Relaxed structures: SrGeS2

In SrGeS2, every Ge atom was replaced by Sn or Pb. Each began in the structure of SrGeS2, and the atoms and the lattice relaxed within its symmetry.

SrGeS2 (Pm), relaxed in LDA (VASP):
{"group": "Pm", "cell": {"a": 4.024, "b": 4.006, "c": 5.67, "beta": 107.1}, "sites": [["Ge", "1b", 0.6383, 0.5, 0.533], ["S", "1a", 0.2771, 0, 0.556], ["S", "1b", 0.5399, 0.5, 0.1159], ["Sr", "1a", 0.9936, 0, 0.9952]]}

SrGeS2 (Pm), relaxed in MS1 (VASP):
{"group": "Pm", "cell": {"a": 4.192, "b": 4.109, "c": 5.822, "beta": 106.64}, "sites": [["Ge", "1b", 0.6311, 0.5, 0.5253], ["S", "1a", 0.2922, 0, 0.5564], ["S", "1b", 0.5343, 0.5, 0.1209], ["Sr", "1a", 0.9913, 0, 0.9975]]}

SrGeS2 (Pm), relaxed in WC (SIESTA):
{"group": "Pm", "cell": {"a": 4.063, "b": 4.085, "c": 5.748, "beta": 106.81}, "sites": [["Ge", "1b", 0.6414, 0.5, 0.5318], ["S", "1a", 0.2756, 0, 0.5566], ["S", "1b", 0.537, 0.5, 0.1124], ["Sr", "1a", 0.9949, 0, 0.9994]]}

SrSnS2 (Pm), relaxed in LDA (VASP):
{"group": "Pm", "cell": {"a": 4.145, "b": 4.106, "c": 5.842, "beta": 91.15}, "sites": [["S", "1a", 0.1513, 0, 0.5438], ["S", "1b", 0.6008, 0.5, 0.0754], ["Sn", "1b", 0.5949, 0.5, 0.5356], ["Sr", "1a", 0.102, 0, 0.0453]]}

SrSnS2 (Pm), relaxed in MS1 (VASP):
{"group": "Pm", "cell": {"a": 4.308, "b": 4.195, "c": 6.026, "beta": 90.86}, "sites": [["S", "1a", 0.1718, 0, 0.5425], ["S", "1b", 0.5978, 0.5, 0.0862], ["Sn", "1b", 0.5789, 0.5, 0.5263], ["Sr", "1a", 0.1004, 0, 0.0451]]}

SrSnS2 (Pm), relaxed in WC (SIESTA):
{"group": "Pm", "cell": {"a": 4.18, "b": 4.165, "c": 5.905, "beta": 90.36}, "sites": [["S", "1a", 0.1351, 0, 0.5461], ["S", "1b", 0.6069, 0.5, 0.0683], ["Sn", "1b", 0.5993, 0.5, 0.5383], ["Sr", "1a", 0.1077, 0, 0.0473]]}

SrPbS2 (P4/mmm), relaxed in LDA (VASP):
{"group": "P4/mmm", "cell": {"a": 4.162, "c": 5.876}, "sites": [["Pb", "1d", 0.5, 0.5, 0.5], ["S", "1b", 0, 0, 0.5], ["S", "1c", 0.5, 0.5, 0], ["Sr", "1a", 0, 0, 0]]}

SrPbS2 (started in P4/mmm), relaxed in MS1 (VASP):
{"group": "P2/m", "cell": {"a": 4.264, "b": 4.263, "c": 6.016, "beta": 90.01}, "sites": [["Pb", "1e", 0.5, 0.5, 0], ["S", "1a", 0, 0, 0], ["S", "1h", 0.5, 0.5, 0.5], ["Sr", "1c", 0, 0, 0.5]]}

SrPbS2 (P4/mmm), relaxed in WC (SIESTA):
{"group": "P4/mmm", "cell": {"a": 4.217, "c": 5.953}, "sites": [["Pb", "1d", 0.5, 0.5, 0.5], ["S", "1b", 0, 0, 0.5], ["S", "1c", 0.5, 0.5, 0], ["Sr", "1a", 0, 0, 0]]}

SrSnS2 (Pm), held on the lattice of SrGeS2, relaxed in PBEsol (Quantum ESPRESSO):
{"group": "Pm", "cell": {"a": 4.069, "b": 4.035, "c": 5.715, "beta": 106.74}, "sites": [["S", "1a", 0.2455, 0, 0.5534], ["S", "1b", 0.5352, 0.5, 0.0945], ["Sn", "1b", 0.6634, 0.5, 0.5413], ["Sr", "1a", 0.0048, 0, 0.0109]]}

SrSnS2 (Pm), held on the lattice of SrGeS2, relaxed in LDA (VASP):
{"group": "Pm", "cell": {"a": 4.024, "b": 4.006, "c": 5.671, "beta": 107.09}, "sites": [["S", "1a", 0.2451, 0, 0.554], ["S", "1b", 0.5331, 0.5, 0.0935], ["Sn", "1b", 0.6699, 0.5, 0.5432], ["Sr", "1a", 0.0009, 0, 0.0093]]}

SrSnS2 (Pm), held on the lattice of SrGeS2, relaxed in MS1 (VASP):
{"group": "Pm", "cell": {"a": 4.221, "b": 4.091, "c": 5.804, "beta": 105.87}, "sites": [["S", "1a", 0.2494, 0, 0.5486], ["S", "1b", 0.5424, 0.5, 0.101], ["Sn", "1b", 0.6431, 0.5, 0.5401], ["Sr", "1a", 0.014, 0, 0.0104]]}

SrSnS2 (Pm), held on the lattice of SrGeS2, relaxed in WC (SIESTA):
{"group": "Pm", "cell": {"a": 4.063, "b": 4.085, "c": 5.748, "beta": 106.81}, "sites": [["S", "1a", 0.243, 0, 0.5549], ["S", "1b", 0.5294, 0.5, 0.0894], ["Sn", "1b", 0.6747, 0.5, 0.5413], ["Sr", "1a", 0.0018, 0, 0.0145]]}
